Computed properties of Ta4Si3C (Pm-3m)

Ta4Si3C was built from TaC (Fm-3m) by replacing 75% of the C by Si in an ordered pattern.

How was it computed?
PBE: plane-wave DFT, gave the structure
MACE-MPA-0: machine-learned potential, relaxed for itself

Computing times, on virtual CPUs of a shared Intel Xeon (Granite Rapids) server
Method | k-points | One run
PBE | 9×9×9 | 25 s on 1 CPU
MACE-MPA-0 | n/a | under 1 s on 1 CPU
One run is the wall time to compute the 8-atom cell from scratch, at fixed geometry with those k-points, plus any analysis of its bands, orbitals and charges, which differs between methods.

A machine-learned potential finds that this structure, once disturbed, distorts and gains at least 342 meV per atom. The density of states is a broadened average over interpolated bands, and can be 20% or more from the value at the Fermi level itself. The formation energy's elemental references include diamond-cubic C.

Where are the atoms?
The crystal is cubic (Pm-3m). Its primitive cell in fractional coordinates:
a, b, c = 5.001, 5.001, 5.001 Å; α, β, γ = 90°, 90°, 90°
Si 0.5 0.5 0.5
Si 0.5 0 0
Si 0 0.5 0
C 0 0 0.5
Ta 0 0 0
Ta 0 0.5 0.5
Ta 0.5 0 0.5
Ta 0.5 0.5 0

What does the calculation predict?
Property | PBE | MACE-MPA-0
Formation energy (eV/atom) | 0.104 | 0.018
Volume per atom (Å³) | 15.63 | 14.84
Bulk modulus (GPa) | 182 | 189
Density of states within 0.4 eV of E_F (states/eV per atom) | 0.53 | n/a
Shear modulus (GPa) | 89 | 101
Debye temperature from elasticity (K) | 381 | 400

It has no band gap in PBE, and the states at the Fermi level are mainly Ta d.

What is known of its stability?
At 0 K, PBE finds it unstable, with imaginary vibration at the zone centre (down to 82i cm⁻¹). In PBE it is unstable against its elements.